Crystal record: SrMgS2O8 (R-3)

The starting structure is a calculated one from the Alexandria database (agm004877740).

How was it computed?
r2SCAN: meta-GGA DFT (VASP), gave the structure
HSE06: hybrid DFT (VASP), at the r2SCAN geometry
PBEsol: plane-wave DFT (VASP), relaxed for itself

Computing times, on virtual CPUs of a shared Intel Xeon server
Method | k-points | One run
r2SCAN (VASP) | 6×6×6 | not given
PBEsol (VASP) | 6×6×6 | not given
r2SCAN+rVV10 (VASP) | 6×6×6 | not given
TASK (GPAW) | 6×6×6 | 26 min on 4 CPUs
DD-r2SCANH (VASP) | 4×4×4 | not given
HSE06 (VASP) | 3×3×3 | not given
One run is the wall time to compute the 12-atom cell from scratch, at fixed geometry with those k-points, plus any analysis of its bands, orbitals and charges, which differs between methods. One run of DD-r2SCANH (VASP) leaves out the run for its permittivity. Semilocal runs correct the energies, forces and stresses of HSE06 (VASP) for a coarse k-mesh, and a single run's time leaves them out.

The formation energy's elemental references include the S8 molecule. The HSE06 k-mesh is coarse, which can put its gap about 0.05 eV off.

Where are the atoms?
The crystal is trigonal (R-3). Its primitive cell in extended XYZ format, in Å:
12
Lattice="2.3935 4.1456 0 -2.3935 4.1456 0 0 -2.7638 7.066" pbc="T T T"
O 0 5.528 0.36
O 0 0 6.706
O -0.992 1.434 2.291
O 0.992 4.093 4.775
O -0.655 4.288 2.291
O 0.655 1.24 4.775
O 1.647 2.569 2.291
O -1.647 2.958 4.775
Mg 0 2.764 3.533
S 0 5.528 1.841
S 0 0 5.225
Sr 0 0 0

What is known of its stability?
At 0 K, PBEsol finds no imaginary vibration at the zone centre.

What does the calculation predict?
Band gap (eV): r2SCAN gives 7.10, HSE06 gives 8.27, PBEsol gives 6.13
Formation energy (eV/atom): r2SCAN gives −2.305, PBEsol gives −2.197
Volume per atom (Å³): r2SCAN gives 11.69, PBEsol gives 11.67
Bulk modulus (GPa): r2SCAN gives 65, PBEsol gives 61
Harmonic-mean electron mass (m_e): r2SCAN gives 0.487, HSE06 gives 0.476, PBEsol gives 0.485
Shear modulus (GPa): r2SCAN gives 43, PBEsol gives 38

In r2SCAN the gap is nearly direct; the valence edge is mainly O p. The hybrid DD-r2SCANH in the program VASP disagrees on the band gap, giving 10.58 eV.